Relaxed structures: Ga4AlAsSb4

In Ga4AlAsSb4, one Al atom in 4 was replaced by Cd, In or Pb. All runs used one cell of 40 atoms, in which the atoms and the lattice relaxed.

Ga4AlAsSb4 (R3m), relaxed in HISS:
{"group": "R3m", "cell": {"a": 4.257, "c": 52.151}, "sites": [["Al", "3a", 0, 0, 0.4013], ["As", "3a", 0, 0, 0.1504], ["Ga", "3a", 0, 0, 0.1974], ["Ga", "3a", 0, 0, 0.5985], ["Ga", "3a", 0, 0, 0.8031], ["Ga", "3a", 0, 0, 0.9996], ["Sb", "3a", 0, 0, 0.3503], ["Sb", "3a", 0, 0, 0.548], ["Sb", "3a", 0, 0, 0.7523], ["Sb", "3a", 0, 0, 0.9491]]}

Cd substituting for Al in Ga4AlAsSb4 (R3m), 1 in 4, relaxed in r2SCAN:
{"group": "R3m", "cell": {"a": 8.56, "c": 52.83}, "sites": [["Al", "9b", 0.1675, 0.3349, 0.2349], ["As", "3a", 0, 0, 0.6519], ["As", "9b", 0.1669, 0.3339, 0.9837], ["Cd", "3a", 0, 0, 0.8999], ["Ga", "3a", 0, 0, 0.097], ["Ga", "3a", 0, 0, 0.303], ["Ga", "3a", 0, 0, 0.4999], ["Ga", "3a", 0, 0, 0.6982], ["Ga", "9b", 0.0009, 0.5004, 0.0985], ["Ga", "9b", 0.0035, 0.5018, 0.3036], ["Ga", "9b", 0.1673, 0.3346, 0.8321], ["Ga", "9b", 0.1673, 0.3346, 0.0302], ["Sb", "3a", 0, 0, 0.0471], ["Sb", "3a", 0, 0, 0.2524], ["Sb", "3a", 0, 0, 0.4497], ["Sb", "3a", 0, 0, 0.8481], ["Sb", "9b", 0.0009, 0.5004, 0.8506], ["Sb", "9b", 0.0014, 0.5007, 0.0483], ["Sb", "9b", 0.0074, 0.5037, 0.2536], ["Sb", "9b", 0.1682, 0.3364, 0.782]]}

Cd substituting for Al in Ga4AlAsSb4 (R3m), 1 in 4, relaxed in PBEsol:
{"group": "R3m", "cell": {"a": 8.529, "c": 52.663}, "sites": [["Al", "9b", 0.0018, 0.5009, 0.0985], ["As", "3a", 0, 0, 0.3482], ["As", "9b", 0.0005, 0.5003, 0.3497], ["Cd", "3a", 0, 0, 0.1], ["Ga", "3a", 0, 0, 0.3019], ["Ga", "3a", 0, 0, 0.5001], ["Ga", "3a", 0, 0, 0.6969], ["Ga", "3a", 0, 0, 0.9031], ["Ga", "9b", 0.0012, 0.5006, 0.5012], ["Ga", "9b", 0.0014, 0.5007, 0.3032], ["Ga", "9b", 0.1671, 0.3342, 0.2349], ["Ga", "9b", 0.1684, 0.3368, 0.0297], ["Sb", "3a", 0, 0, 0.1516], ["Sb", "3a", 0, 0, 0.5503], ["Sb", "3a", 0, 0, 0.7475], ["Sb", "3a", 0, 0, 0.9529], ["Sb", "9b", 0.0031, 0.5016, 0.5513], ["Sb", "9b", 0.1672, 0.3343, 0.4827], ["Sb", "9b", 0.1674, 0.3348, 0.285], ["Sb", "9b", 0.1697, 0.3395, 0.0797]]}

Cd substituting for Al in Ga4AlAsSb4 (R3m), 1 in 4, relaxed in HSE06:
{"group": "R3m", "cell": {"a": 8.566, "c": 52.899}, "sites": [["Al", "9b", 0.0014, 0.5007, 0.5985], ["As", "3a", 0, 0, 0.8481], ["As", "9b", 0.0006, 0.5003, 0.8496], ["Cd", "3a", 0, 0, 0.6001], ["Ga", "3a", 0, 0, 0], ["Ga", "3a", 0, 0, 0.1971], ["Ga", "3a", 0, 0, 0.4029], ["Ga", "3a", 0, 0, 0.8018], ["Ga", "9b", 0.0013, 0.5006, 0.0012], ["Ga", "9b", 0.0013, 0.5007, 0.8031], ["Ga", "9b", 0.1671, 0.3342, 0.7348], ["Ga", "9b", 0.1684, 0.3369, 0.5299], ["Sb", "3a", 0, 0, 0.0502], ["Sb", "3a", 0, 0, 0.2477], ["Sb", "3a", 0, 0, 0.4528], ["Sb", "3a", 0, 0, 0.6518], ["Sb", "9b", 0.0031, 0.5015, 0.0513], ["Sb", "9b", 0.1671, 0.3342, 0.9827], ["Sb", "9b", 0.1674, 0.3348, 0.7849], ["Sb", "9b", 0.1707, 0.3414, 0.5798]]}

In substituting for Al in Ga4AlAsSb4 (R3m), 1 in 4, relaxed in r2SCAN:
{"group": "R3m", "cell": {"a": 8.592, "c": 52.618}, "sites": [["Al", "9b", 0.0004, 0.5002, 0.4015], ["As", "3a", 0, 0, 0.1514], ["As", "9b", 0.1669, 0.3338, 0.4837], ["Ga", "3a", 0, 0, 0.198], ["Ga", "3a", 0, 0, 0.5975], ["Ga", "3a", 0, 0, 0.8032], ["Ga", "3a", 0, 0, 0.9997], ["Ga", "9b", 0.0006, 0.5003, 0.5985], ["Ga", "9b", 0.0018, 0.5009, 0.8038], ["Ga", "9b", 0.1671, 0.3342, 0.5305], ["Ga", "9b", 0.1683, 0.3367, 0.3323], ["In", "3a", 0, 0, 0.4008], ["Sb", "3a", 0, 0, 0.3477], ["Sb", "3a", 0, 0, 0.5473], ["Sb", "3a", 0, 0, 0.7524], ["Sb", "3a", 0, 0, 0.9493], ["Sb", "9b", 0.0009, 0.5004, 0.5481], ["Sb", "9b", 0.0115, 0.5057, 0.7533], ["Sb", "9b", 0.1667, 0.3333, 0.6838], ["Sb", "9b", 0.1677, 0.3353, 0.282]]}

In substituting for Al in Ga4AlAsSb4 (R3m), 1 in 4, relaxed in PBEsol:
{"group": "R3m", "cell": {"a": 8.562, "c": 52.454}, "sites": [["Al", "9b", 0.167, 0.3339, 0.4319], ["As", "3a", 0, 0, 0.3487], ["As", "9b", 0.0005, 0.5002, 0.3497], ["Ga", "3a", 0, 0, 0.302], ["Ga", "3a", 0, 0, 0.5003], ["Ga", "3a", 0, 0, 0.6967], ["Ga", "3a", 0, 0, 0.9025], ["Ga", "9b", 0.0009, 0.5005, 0.3029], ["Ga", "9b", 0.0034, 0.5017, 0.501], ["Ga", "9b", 0.167, 0.334, 0.2348], ["Ga", "9b", 0.1675, 0.335, 0.0294], ["In", "3a", 0, 0, 0.0991], ["Sb", "3a", 0, 0, 0.1522], ["Sb", "3a", 0, 0, 0.5507], ["Sb", "3a", 0, 0, 0.7475], ["Sb", "3a", 0, 0, 0.9527], ["Sb", "9b", 0, 0.5, 0.1496], ["Sb", "9b", 0.002, 0.501, 0.5514], ["Sb", "9b", 0.1671, 0.3342, 0.2852], ["Sb", "9b", 0.1724, 0.3448, 0.0799]]}

In substituting for Al in Ga4AlAsSb4 (R3m), 1 in 4, relaxed in HSE06:
{"group": "R3m", "cell": {"a": 8.597, "c": 52.665}, "sites": [["Al", "9b", 0.0003, 0.5002, 0.9014], ["As", "3a", 0, 0, 0.6513], ["As", "9b", 0.1669, 0.3338, 0.9837], ["Ga", "3a", 0, 0, 0.0976], ["Ga", "3a", 0, 0, 0.303], ["Ga", "3a", 0, 0, 0.4998], ["Ga", "3a", 0, 0, 0.6981], ["Ga", "9b", 0.0006, 0.5003, 0.0986], ["Ga", "9b", 0.0018, 0.5009, 0.3036], ["Ga", "9b", 0.1671, 0.3342, 0.0306], ["Ga", "9b", 0.1683, 0.3366, 0.8324], ["In", "3a", 0, 0, 0.9008], ["Sb", "3a", 0, 0, 0.0474], ["Sb", "3a", 0, 0, 0.2522], ["Sb", "3a", 0, 0, 0.4494], ["Sb", "3a", 0, 0, 0.8478], ["Sb", "9b", 0, 0.5, 0.8505], ["Sb", "9b", 0.0008, 0.5004, 0.0482], ["Sb", "9b", 0.0114, 0.5057, 0.2531], ["Sb", "9b", 0.1676, 0.3353, 0.782]]}

Pb substituting for Al in Ga4AlAsSb4 (R3m), 1 in 4, relaxed in r2SCAN:
{"group": "R3m", "cell": {"a": 8.608, "c": 52.881}, "sites": [["Al", "9b", 0.1678, 0.3355, 0.4322], ["As", "3a", 0, 0, 0.3476], ["As", "9b", 0.0013, 0.5007, 0.3495], ["Ga", "3a", 0, 0, 0.3012], ["Ga", "3a", 0, 0, 0.5005], ["Ga", "3a", 0, 0, 0.6966], ["Ga", "3a", 0, 0, 0.9034], ["Ga", "9b", 0.0018, 0.5009, 0.3028], ["Ga", "9b", 0.0072, 0.5036, 0.5018], ["Ga", "9b", 0.1673, 0.3345, 0.2347], ["Ga", "9b", 0.168, 0.336, 0.0285], ["Pb", "3a", 0, 0, 0.0997], ["Sb", "3a", 0, 0, 0.1553], ["Sb", "3a", 0, 0, 0.5506], ["Sb", "3a", 0, 0, 0.7474], ["Sb", "3a", 0, 0, 0.9533], ["Sb", "9b", 0.0003, 0.5001, 0.1497], ["Sb", "9b", 0.0037, 0.5019, 0.5519], ["Sb", "9b", 0.1675, 0.3349, 0.2849], ["Sb", "9b", 0.1785, 0.357, 0.0789]]}

Pb substituting for Al in Ga4AlAsSb4 (R3m), 1 in 4, relaxed in PBEsol:
{"group": "R3m", "cell": {"a": 8.579, "c": 52.702}, "sites": [["Al", "9b", 0.0034, 0.5017, 0.9009], ["As", "3a", 0, 0, 0.6522], ["As", "9b", 0.1674, 0.3348, 0.9838], ["Ga", "3a", 0, 0, 0.0967], ["Ga", "3a", 0, 0, 0.3036], ["Ga", "3a", 0, 0, 0.4994], ["Ga", "3a", 0, 0, 0.6987], ["Ga", "9b", 0.0011, 0.5006, 0.0985], ["Ga", "9b", 0.0023, 0.5011, 0.305], ["Ga", "9b", 0.1675, 0.335, 0.0305], ["Ga", "9b", 0.1701, 0.3403, 0.8316], ["Pb", "3a", 0, 0, 0.9007], ["Sb", "3a", 0, 0, 0.0468], ["Sb", "3a", 0, 0, 0.2528], ["Sb", "3a", 0, 0, 0.4493], ["Sb", "3a", 0, 0, 0.8452], ["Sb", "9b", 0.0015, 0.5008, 0.0483], ["Sb", "9b", 0.0247, 0.5124, 0.2545], ["Sb", "9b", 0.1669, 0.3338, 0.1835], ["Sb", "9b", 0.1683, 0.3365, 0.7815]]}

Pb substituting for Al in Ga4AlAsSb4 (R3m), 1 in 4, relaxed in HSE06:
{"group": "R3m", "cell": {"a": 8.613, "c": 52.922}, "sites": [["Al", "9b", 0.0023, 0.5011, 0.4011], ["As", "3a", 0, 0, 0.1524], ["As", "9b", 0.1673, 0.3345, 0.4838], ["Ga", "3a", 0, 0, 0.1989], ["Ga", "3a", 0, 0, 0.5967], ["Ga", "3a", 0, 0, 0.8032], ["Ga", "3a", 0, 0, 0.9997], ["Ga", "9b", 0.0012, 0.5006, 0.5987], ["Ga", "9b", 0.0029, 0.5015, 0.8046], ["Ga", "9b", 0.1675, 0.335, 0.5306], ["Ga", "9b", 0.1699, 0.3398, 0.3317], ["Pb", "3a", 0, 0, 0.4006], ["Sb", "3a", 0, 0, 0.3451], ["Sb", "3a", 0, 0, 0.5468], ["Sb", "3a", 0, 0, 0.7524], ["Sb", "3a", 0, 0, 0.9495], ["Sb", "9b", 0.0017, 0.5008, 0.5484], ["Sb", "9b", 0.0244, 0.5122, 0.7542], ["Sb", "9b", 0.1667, 0.3334, 0.6837], ["Sb", "9b", 0.1684, 0.3369, 0.2816]]}

Pb substituting for Al in Ga4AlAsSb4 (R3m), 1 in 4, relaxed in HISS:
{"group": "R3m", "cell": {"a": 8.553, "c": 52.582}, "sites": [["Al", "9b", 0.1678, 0.3357, 0.4323], ["As", "3a", 0, 0, 0.3476], ["As", "9b", 0.0011, 0.5006, 0.3495], ["Ga", "3a", 0, 0, 0.3011], ["Ga", "3a", 0, 0, 0.5004], ["Ga", "3a", 0, 0, 0.6968], ["Ga", "3a", 0, 0, 0.9033], ["Ga", "9b", 0.0017, 0.5008, 0.3027], ["Ga", "9b", 0.0062, 0.5031, 0.5017], ["Ga", "9b", 0.1673, 0.3346, 0.2347], ["Ga", "9b", 0.1681, 0.3361, 0.0287], ["Pb", "3a", 0, 0, 0.0994], ["Sb", "3a", 0, 0, 0.1549], ["Sb", "3a", 0, 0, 0.5505], ["Sb", "3a", 0, 0, 0.7475], ["Sb", "3a", 0, 0, 0.9532], ["Sb", "9b", 0.0035, 0.5017, 0.5518], ["Sb", "9b", 0.1667, 0.3334, 0.4831], ["Sb", "9b", 0.1675, 0.3349, 0.2849], ["Sb", "9b", 0.1787, 0.3573, 0.079]]}
